Tetragonal FePtNi2 from first principles

The starting structure is a calculated one from the Alexandria database (agm003188168).

PBEsol: plane-wave DFT (our DFT code), gave the structure
HSE06: hybrid DFT (our DFT code), at the PBEsol geometry
PET-OMat-S: machine-learned potential, relaxed for itself
r2SCAN: meta-GGA DFT (VASP), at the PBEsol geometry

Computing times, on virtual CPUs of a shared Intel Xeon server
Method | k-points | One run
PBEsol (our DFT code) | 13×13×13 | 2 min on 2 CPUs
r2SCAN (VASP) | 13×13×13 | not given
HSE06 (our DFT code) | 12×12×12 | 91 s on 16 CPUs
PET-OMat-S | n/a | under 1 s on 1 CPU
PBEsol+DMFT (w2dynamics) | 10×10×10 | not given
One run is the wall time to compute the 4-atom cell from scratch, at fixed geometry with those k-points, plus any analysis of its bands, orbitals and charges, which differs between methods. DMFT's k-points and times are for primitive cells, which can have fewer atoms, and one run covers its bands and all the iterations of its loop.

HSE06 tends to make a metal's bands too wide and its moments too large, so a GGA is often nearer to measurement. The density of states is a broadened average over interpolated bands, and can be 20% or more from the value at the Fermi level itself. Bulk FePtNi2 was computed with parallel spins. At its relaxed geometry under PBEsol, the lower of two antiparallel starts ends about 40 meV per magnetic atom higher, and no other order was tried.

{"space_group": "I4/mmm (No. 139)", "abc_angstrom": [3.639, 3.639, 7.219], "angles": [90, 90, 90], "sites": [["Fe", "2a", 0, 0, 0], ["Ni", "4d", 0, 0.5, 0.25], ["Pt", "2b", 0, 0, 0.5]]}

Property | Method and value
Formation energy (eV/atom) | PBEsol gives −0.126, PET-OMat-S gives −0.147
Spin moment per atom (μB) | PBEsol gives 1.14, HSE06 gives 1.34, r2SCAN gives 1.25
Volume per atom (Å³) | PBEsol gives 11.95, PET-OMat-S gives 11.93
Bulk modulus (GPa) | PBEsol gives 232, PET-OMat-S gives 179
Density of states at E_F (states/eV per atom) | PBEsol gives 1.04, HSE06 gives 0.29, r2SCAN gives 0.82
Shear modulus (GPa) | PBEsol gives 96, PET-OMat-S gives 102
Debye temperature from elasticity (K) | PBEsol gives 399, PET-OMat-S gives 408
Highest phonon at Γ (cm⁻¹) | PBEsol gives 242, PET-OMat-S gives 248

It has no band gap in PBEsol, and the states at the Fermi level are mainly Ni d and Fe d. It has none in HSE06 either. The force field EAM has no result, as it relaxes the parent to another structure. Dynamical mean-field theory (PBEsol+DMFT in w2dynamics; U = 6.6 eV and J = 0.82 eV on Fe d; U = 8.5 eV and J = 0.93 eV on Ni d) describes the paramagnet at 600 K. Such results depend on U and J. The paramagnet is a bad metal, in which d electrons of Fe scatter too strongly to form quasiparticles, so it has no mass enhancement. It has unscreened d moments of up to 2.6 μB.

At 0 K, PBEsol finds no imaginary vibration at the zone centre.